Relaxed structures: ScAl4P5

In ScAl4P5, a fraction x of the P atoms was replaced by Sb. Every composition used one cell of 10 atoms with 5 of these sites, and the atoms and the lattice relaxed.

ScAl4P5 (I-4), relaxed in PBEsol (our DFT code):
{"group": "I-4", "cell": {"a": 8.766, "c": 5.576}, "sites": [["Al", "8g", 0.1002, 0.8043, 0.2489], ["P", "2b", 0, 0, 0.5], ["P", "8g", 0.1055, 0.2911, 0.0175], ["Sc", "2d", 0, 0.5, 0.75]]}

ScAl4P5 (I-4), relaxed in LDA (CP2K):
{"group": "I-4", "cell": {"a": 8.699, "c": 5.534}, "sites": [["Al", "8g", 0.1003, 0.8041, 0.2491], ["P", "2b", 0, 0, 0.5], ["P", "8g", 0.1054, 0.291, 0.0173], ["Sc", "2d", 0, 0.5, 0.75]]}

ScAl4Sb2P3 (P1), relaxed in r2SCAN (our DFT code):
10
Lattice="-4.5454 4.546 2.834 4.6064 -4.6221 3.0492 4.5508 4.6275 -2.9536" pbc="T T T"
Al 2.702 5.419 -1.385
P 0.909 6.529 -0.205
P 4.486 4.572 0
Sb 2.69 0.952 0.066
Sc 0.354 4.63 1.405
Al 1.589 -0.992 1.488
Al 3.742 2.879 1.571
Sb 3.587 -1.944 2.944
P 2.019 3.58 3.065
Al 0.967 1.738 4.17

ScAl4Sb2P3 (P1), relaxed in LDA (CP2K):
10
Lattice="-4.4679 4.4887 2.7843 4.5451 -4.5756 3.0422 4.4676 4.5755 -2.9209" pbc="T T T"
Al 2.648 5.364 -1.366
P 0.864 6.452 -0.215
P 4.406 4.521 0.007
Sb 2.672 0.918 0.052
Sc 0.39 4.564 1.367
Al 1.567 -0.988 1.478
Al 3.67 2.841 1.549
Sb 3.536 -1.913 2.944
P 1.983 3.535 3.046
Al 0.967 1.703 4.142

ScAl4Sb3P2 (P1), relaxed in r2SCAN (our DFT code):
10
Lattice="-4.8091 4.7533 3.0464 4.7522 -4.7455 2.9448 4.6904 4.6271 -3.0341" pbc="T T T"
Al 2.976 5.539 -1.402
Sb 0.894 6.621 -0.114
P 2.614 0.974 0.093
Al 3.727 2.79 1.216
Al 1.774 -0.777 1.492
Sc -0.259 4.802 1.725
Sb 3.795 -1.952 2.84
P 0.026 -0.034 2.986
Sb 1.959 3.626 3.024
Al 0.927 1.647 4.468

ScAl4Sb3P2 (P1), relaxed in LDA (CP2K):
10
Lattice="-4.7562 4.6817 3.0157 4.6931 -4.6758 2.907 4.638 4.5582 -3.006" pbc="T T T"
Al 2.946 5.468 -1.398
Sb 0.875 6.499 -0.113
P 2.575 0.948 0.092
Al 3.681 2.743 1.195
Al 1.748 -0.784 1.48
Sc -0.265 4.741 1.718
Sb 3.769 -1.902 2.809
P 0.021 -0.037 2.95
Sb 1.928 3.58 2.973
Al 0.916 1.624 4.408

ScAl4Sb4P (I-4), relaxed in r2SCAN (our DFT code):
{"group": "I-4", "cell": {"a": 9.631, "c": 6.156}, "sites": [["Al", "8g", 0.0936, 0.8183, 0.2731], ["P", "2b", 0, 0, 0.5], ["Sb", "8g", 0.105, 0.2859, 0.0174], ["Sc", "2d", 0, 0.5, 0.75]]}

ScAl4Sb4P (I-4), relaxed in LDA (CP2K):
{"group": "I-4", "cell": {"a": 9.493, "c": 6.089}, "sites": [["Al", "8g", 0.0948, 0.8183, 0.2735], ["P", "2b", 0, 0, 0.5], ["Sb", "8g", 0.1034, 0.2868, 0.0171], ["Sc", "2d", 0, 0.5, 0.75]]}

ScAl4Sb5 (I-4), relaxed in PBEsol (our DFT code):
{"group": "I-4", "cell": {"a": 9.84, "c": 6.269}, "sites": [["Al", "8g", 0.1012, 0.8046, 0.2483], ["Sb", "2b", 0, 0, 0.5], ["Sb", "8g", 0.104, 0.2934, 0.016], ["Sc", "2d", 0, 0.5, 0.75]]}
